Relaxed structures: CdZnSSe

In CdZnSSe, every Cd atom was replaced by Hg or Pb. Each began in the structure of CdZnSSe, and the atoms and the lattice relaxed within its symmetry.

HgZnSSe (Pmm2), relaxed in PBE (VASP):
{"group": "Pmm2", "cell": {"a": 4.089, "b": 4.142, "c": 5.932}, "sites": [["Hg", "1a", 0, 0, 0.9866], ["S", "1b", 0, 0.5, 0.7226], ["Se", "1c", 0.5, 0, 0.279], ["Zn", "1d", 0.5, 0.5, 0.5118]]}

PbZnSSe (Pmm2), unstable to distortion according to a learned potential, relaxed in PBE (VASP):
{"group": "Pmm2", "cell": {"a": 4.127, "b": 4.342, "c": 6.509}, "sites": [["Pb", "1a", 0, 0, 0.9858], ["S", "1b", 0, 0.5, 0.6968], ["Se", "1c", 0.5, 0, 0.3072], ["Zn", "1d", 0.5, 0.5, 0.5101]]}

HgZnSSe (Pmm2), held on the lattice of CdZnSSe, relaxed in PBE (VASP):
{"group": "Pmm2", "cell": {"a": 4.075, "b": 4.124, "c": 5.885}, "sites": [["Hg", "1a", 0, 0, 0.9865], ["S", "1b", 0, 0.5, 0.7223], ["Se", "1c", 0.5, 0, 0.2792], ["Zn", "1d", 0.5, 0.5, 0.512]]}
